Relaxed structures: FeVSi2

Films of FeVSi2 with (100) faces were cut to different thicknesses. Each has the bulk's composition, and bare surfaces. The in-plane lattice was held at the bulk's, and all atoms relaxed.

The (100) surface of FeVSi2 (P21), 4.6 Å film, relaxed in PBEsol (VASP) (doubtful):
8
Lattice="4.5452 0 0 0 4.569 0 0 0 16.3438" pbc="T T F"
Si 0.68 3.751 6.82
Si 3.877 1.767 7.041
Fe 1.617 1.539 7.138
V 2.917 4.008 7.448
V 0.644 0.689 8.895
Fe 3.89 3.158 9.206
Si 1.604 2.93 9.303
Si 2.952 0.947 9.524

The (100) surface of FeVSi2 (P21), 9.1 Å film, relaxed in PBEsol (VASP) (doubtful):
16
Lattice="4.5452 0 0 0 4.569 0 0 0 20.8961" pbc="T T F"
V 2.931 3.857 6.613
Si 3.916 1.609 6.852
Si 0.689 4.1 7.297
Fe 1.628 1.798 7.652
Si 2.891 0.458 8.854
Fe 3.965 2.927 8.858
Si 1.597 2.788 9.73
V 0.563 0.545 9.78
V 2.835 4.28 11.116
Si 3.869 2.037 11.166
Fe 1.693 1.899 12.038
Si 0.619 4.368 12.042
Fe 3.9 3.028 13.244
Si 2.962 0.725 13.6
Si 1.644 3.217 14.044
V 0.658 0.969 14.283

The (100) surface of FeVSi2 (P21), 13.7 Å film, relaxed in PBEsol (VASP) (doubtful):
24
Lattice="4.5452 0 0 0 4.569 0 0 0 25.4483" pbc="T T F"
V 2.939 3.854 6.615
Si 3.927 1.605 6.844
Si 0.701 4.112 7.318
Fe 1.635 1.816 7.631
Si 2.892 0.474 8.844
Fe 3.964 2.919 8.85
Si 1.592 2.783 9.723
V 0.565 0.548 9.804
V 2.878 4.246 11.068
Si 3.859 2.018 11.223
Si 0.677 4.256 12.042
Fe 1.64 1.921 12.076
Si 2.95 0.698 13.406
Fe 3.913 3.033 13.372
Si 1.587 2.936 14.226
V 0.605 0.708 14.38
V 2.838 4.406 15.644
Si 3.864 2.171 15.725
Fe 1.692 2.035 16.599
Si 0.62 4.48 16.604
Fe 3.908 3.138 17.817
Si 2.974 0.842 18.13
Si 1.655 3.349 18.605
V 0.667 1.1 18.833
